Relaxed structures: Y2NBi

Shear strain was applied to Y2NBi between [100] and [001]. The strain is the decrease of the right angle between them, in hundredths of a radian. Indices refer to the conventional cell of the ordered crystal (P4/nmm). Only the atoms relaxed in the strained cells.

Y2NBi (P4/nmm), relaxed in r2SCAN (VASP):
{"group": "P4/nmm", "origin": 2, "cell": {"a": 4.546, "c": 9.061}, "sites": [["Bi", "2c", 0.25, 0.25, 0.3133], ["N", "2c", 0.25, 0.25, 0.9235], ["Y", "2a", 0.25, 0.75, 0], ["Y", "2c", 0.25, 0.25, 0.6796]]}

Y2NBi (P4/nmm), +2.25% shear strain between [100] and [001], relaxed in r2SCAN (VASP):
{"group": "P2_1/m", "cell": {"a": 4.546, "b": 4.546, "c": 9.061, "beta": 91.29}, "sites": [["Bi", "2e", 0.254, 0.75, 0.3134], ["N", "2e", 0.2516, 0.75, 0.9235], ["Y", "2e", 0.2436, 0.75, 0.6796], ["Y", "2e", 0.2488, 0.25, 0]]}

Y2NBi (P4/nmm), +2.25% shear strain between [100] and [001], relaxed in PBEsol (VASP):
{"group": "P2_1/m", "cell": {"a": 4.507, "b": 4.506, "c": 8.926, "beta": 91.29}, "sites": [["Bi", "2e", 0.2558, 0.75, 0.3118], ["N", "2e", 0.2506, 0.75, 0.9238], ["Y", "2e", 0.2424, 0.75, 0.6789], ["Y", "2e", 0.2489, 0.25, 0]]}

Y2NBi (P4/nmm), +4.5% shear strain between [100] and [001], relaxed in r2SCAN (VASP):
{"group": "P2_1/m", "cell": {"a": 4.547, "b": 4.546, "c": 9.063, "beta": 92.58}, "sites": [["Bi", "2e", 0.2581, 0.75, 0.3136], ["N", "2e", 0.2531, 0.75, 0.9235], ["Y", "2e", 0.2371, 0.75, 0.6795], ["Y", "2e", 0.2476, 0.25, 0.9999]]}

Y2NBi (P4/nmm), +4.5% shear strain between [100] and [001], relaxed in PBEsol (VASP):
{"group": "P2_1/m", "cell": {"a": 4.507, "b": 4.506, "c": 8.927, "beta": 92.58}, "sites": [["Bi", "2e", 0.2619, 0.75, 0.3121], ["N", "2e", 0.2511, 0.75, 0.9238], ["Y", "2e", 0.2345, 0.75, 0.6789], ["Y", "2e", 0.2479, 0.25, 0]]}

Y2NBi (P4/nmm), +6.75% shear strain between [100] and [001], relaxed in r2SCAN (VASP):
{"group": "P2_1/m", "cell": {"a": 4.548, "b": 4.546, "c": 9.066, "beta": 93.87}, "sites": [["Bi", "2e", 0.2628, 0.75, 0.3139], ["N", "2e", 0.2542, 0.75, 0.9236], ["Y", "2e", 0.2301, 0.75, 0.6796], ["Y", "2e", 0.2465, 0.25, 0.9999]]}

Y2NBi (P4/nmm), +6.75% shear strain between [100] and [001], relaxed in PBEsol (VASP):
{"group": "P2_1/m", "cell": {"a": 4.509, "b": 4.506, "c": 8.93, "beta": 93.87}, "sites": [["Bi", "2e", 0.2683, 0.75, 0.3126], ["N", "2e", 0.2513, 0.75, 0.9239], ["Y", "2e", 0.2261, 0.75, 0.679], ["Y", "2e", 0.2469, 0.25, 0.0001]]}
